Al2InGaTeSeS2 (Pm)

This crystal was modelled from In3GaSe2S2 (Pm; itself made from InS by substitution) by making a 1 + 1 superlattice of Se and Te (001) planes (on the ordered crystal's own axes), then replacing 66.7% of the In by Al in an ordered pattern.

Method
PBEsol: plane-wave DFT (VASP), gave the structure
HSE06: hybrid DFT (VASP), at the PBEsol geometry

Computing times, on virtual CPUs of a shared Intel Xeon server
Method | k-points | One run
PBEsol (VASP) | 6×5×2 | 69 s on 1 CPU
r2SCAN (VASP) | 6×5×2 | 2.9 min on 1 CPU
DD-RSH-CAM (VASP) | 4×3×1 | 4.1 min on 1 CPU
HSE06 (VASP) | 5×4×2 | 3.2 min on 12 CPUs
One run is the wall time to compute the 8-atom cell from scratch, at fixed geometry with those k-points, plus any analysis of its bands, orbitals and charges, which differs between methods. One run of DD-RSH-CAM (VASP) leaves out the run for its permittivity. Semilocal runs correct the energies, forces and stresses of HSE06 (VASP) for a coarse k-mesh, and a single run's time leaves them out.

An atom moved by 0.9 Å as the cell relaxed, so its bonds may not be those that it was built with. The cell's proportions changed by 40% as it relaxed. Spin-orbit coupling is left out of the properties listed below, though the crystal holds Te. The formation energy's elemental references include the S8 molecule. The HSE06 k-mesh is coarse, which can put its gap about 0.05 eV off.

Properties
Property | Method and value
Band gap (eV) | PBEsol gives 1.45, HSE06 gives 2.25
Formation energy (eV/atom) | PBEsol gives −0.508
Volume per atom (Å³) | PBEsol gives 26.89
Bulk modulus (GPa) | PBEsol gives 28

In PBEsol the gap is indirect; the valence edge is mainly S p and Te p. r2SCAN in the program VASP disagrees on the formation energy, giving −0.675 eV/atom. LDA in the program GPAW has no result, as it relaxes the crystal to another structure. The machine-learned potential PET-OMAD-S+D3(BJ) has no result, as it relaxes the crystal to another structure.

Stability
At 0 K, PBEsol finds no imaginary vibration at the zone centre.

Structure
data_Al2InGaTeSeS2
_symmetry_space_group_name_H-M 'Pm'
_symmetry_Int_Tables_number 6
_cell_length_a 5.769
_cell_length_b 3.842
_cell_length_c 9.707
_cell_angle_alpha 90
_cell_angle_beta 90.01
_cell_angle_gamma 90
loop_
_atom_site_label
_atom_site_fract_x
_atom_site_fract_y
_atom_site_fract_z
S1 0.6847 0.5 0.1565
S2 0.8373 0 0.6626
Ga1 0.0382 0 0.8761
Te1 0.3442 0.5 0.8493
Se1 0.1417 0 0.3255
Al1 0.6139 0.5 0.6316
In1 0.4397 0.5 0.3761
Al2 0.9003 0 0.1223